Relaxed structures: TiO2

The outermost plane of O on both faces of a (110) film of TiO2 was replaced by S or Se. The film has 18 atoms in its cell. They relaxed, at the in-plane lattice that an earlier step gave it.

A (110) film of TiO2, about 10 Å thick, relaxed in PBEsol:
18
Lattice="2.9404 0 0 0 6.497 0 0 0 22.0326" pbc="T T F"
O 1.47 0 6.561
Ti 0 0 7.64
O 0 2.041 7.6
O 0 4.456 7.6
Ti 1.47 3.249 7.899
O 1.47 0 9.09
O 1.47 3.249 9.733
Ti 1.47 0 11.016
O 0 1.33 11.016
Ti 0 3.249 11.016
O 0 5.167 11.016
O 1.47 3.249 12.299
O 1.47 0 12.942
Ti 1.47 3.249 14.134
Ti 0 0 14.392
O 0 2.041 14.432
O 0 4.456 14.432
O 1.47 0 15.472

A (110) film of TiO2, about 10 Å thick, with S for the outermost O, spin-polarized, relaxed in PBEsol:
18
Lattice="2.9404 0 0 0 6.497 0 0 0 21.9216" pbc="T T F"
S 1.47 0 5.808
O 0 2.028 7.606
O 0 4.469 7.606
Ti 0 0 7.657
Ti 1.47 3.249 7.848
O 1.47 0 8.944
O 1.47 3.249 9.671
Ti 1.47 0 10.961
O 0 1.289 10.961
Ti 0 3.249 10.961
O 0 5.208 10.961
O 1.47 3.249 12.251
O 1.47 0 12.977
Ti 1.47 3.249 14.074
Ti 0 0 14.265
O 0 2.028 14.315
O 0 4.469 14.315
S 1.47 0 16.113

A (110) film of TiO2, about 10 Å thick, with Se for the outermost O, spin-polarized, relaxed in PBEsol:
18
Lattice="2.9404 0 0 0 6.497 0 0 0 21.9216" pbc="T T F"
Se 1.47 0 5.61
O 0 2.024 7.591
O 0 4.473 7.591
Ti 0 0 7.663
Ti 1.47 3.249 7.843
O 1.47 0 8.931
O 1.47 3.249 9.662
Ti 1.47 0 10.961
O 0 1.287 10.961
Ti 0 3.249 10.961
O 0 5.21 10.961
O 1.47 3.249 12.26
O 1.47 0 12.99
Ti 1.47 3.249 14.078
Ti 0 0 14.259
O 0 2.024 14.331
O 0 4.473 14.331
Se 1.47 0 16.312
